Relaxed structures: Hf5C2N3

In Hf5C2N3, one N atom in 9 (site 2 of 2) was replaced by B, O or Se. All runs used one cell of 30 atoms, in which the atoms and the lattice relaxed.

Hf5C2N3 (C2/m), relaxed in PBE (VASP):
{"group": "C2/m", "cell": {"a": 5.623, "b": 3.244, "c": 13.331, "beta": 98.16}, "sites": [["C", "4i", 0.0998, 0, 0.2994], ["Hf", "2a", 0, 0, 0], ["Hf", "4i", 0.1001, 0.5, 0.7995], ["Hf", "4i", 0.2006, 0, 0.6026], ["N", "2d", 0, 0.5, 0.5], ["N", "4i", 0.1987, 0.5, 0.0961]]}

B substituting for N (site 2 of 2) in Hf5C2N3 (C2/m), 1 in 9, relaxed in PBE (VASP):
{"group": "C2/m", "cell": {"a": 5.638, "b": 9.772, "c": 13.401, "beta": 98.05}, "sites": [["B", "2d", 0, 0.5, 0.5], ["C", "4i", 0.099, 0, 0.2966], ["C", "8j", 0.0989, 0.3334, 0.2965], ["Hf", "2a", 0, 0, 0], ["Hf", "4g", 0, 0.333, 0], ["Hf", "4i", 0.1001, 0.5, 0.7995], ["Hf", "4i", 0.1974, 0, 0.6017], ["Hf", "8j", 0.0994, 0.1668, 0.7993], ["Hf", "8j", 0.202, 0.3319, 0.6016], ["N", "4h", 0, 0.1666, 0.5], ["N", "4i", 0.1984, 0.5, 0.0958], ["N", "8j", 0.1989, 0.1665, 0.0959]]}

O substituting for N (site 2 of 2) in Hf5C2N3 (C2/m), 1 in 9, relaxed in PBE (VASP):
{"group": "C2/m", "cell": {"a": 5.625, "b": 9.737, "c": 13.347, "beta": 98.12}, "sites": [["C", "4i", 0.1008, 0, 0.2998], ["C", "8j", 0.0996, 0.3336, 0.2999], ["Hf", "2a", 0, 0, 0], ["Hf", "4g", 0, 0.3339, 0], ["Hf", "4i", 0.0996, 0.5, 0.7982], ["Hf", "4i", 0.1918, 0, 0.6053], ["Hf", "8j", 0.1002, 0.1666, 0.8002], ["Hf", "8j", 0.2065, 0.3286, 0.6053], ["N", "4h", 0, 0.1668, 0.5], ["N", "4i", 0.1985, 0.5, 0.0956], ["N", "8j", 0.1984, 0.1667, 0.0952], ["O", "2d", 0, 0.5, 0.5]]}

Se substituting for N (site 2 of 2) in Hf5C2N3 (C2/m), 1 in 9, relaxed in PBE (VASP):
{"group": "C2/m", "cell": {"a": 5.695, "b": 9.859, "c": 13.56, "beta": 98.08}, "sites": [["C", "4i", 0.1042, 0, 0.2927], ["C", "8j", 0.0942, 0.3366, 0.2927], ["Hf", "2a", 0, 0, 0], ["Hf", "4g", 0, 0.3346, 0], ["Hf", "4i", 0.1008, 0.5, 0.8024], ["Hf", "4i", 0.1769, 0, 0.6142], ["Hf", "8j", 0.1018, 0.1666, 0.8049], ["Hf", "8j", 0.2188, 0.3194, 0.6142], ["N", "4h", 0, 0.1668, 0.5], ["N", "4i", 0.1984, 0.5, 0.0931], ["N", "8j", 0.197, 0.1671, 0.0924], ["Se", "2d", 0, 0.5, 0.5]]}
